Relaxed structures: FeCu4

In FeCu4, every Cu atom was replaced by Pd or Au. Each began in the structure of FeCu4, and the atoms and the lattice relaxed within its symmetry.

FeCu4 (R-3m), spin-polarized, relaxed in PBE:
{"group": "R-3m", "cell": {"a": 2.551, "c": 31.762}, "sites": [["Cu", "6c", 0, 0, 0.1999], ["Cu", "6c", 0, 0, 0.4002], ["Fe", "3a", 0, 0, 0]]}

FePd4 (R-3m), held on the lattice of FeCu4, spin-polarized, relaxed in PBE:
{"group": "R-3m", "cell": {"a": 2.551, "c": 31.762}, "sites": [["Fe", "3a", 0, 0, 0], ["Pd", "6c", 0, 0, 0.2012], ["Pd", "6c", 0, 0, 0.3961]]}
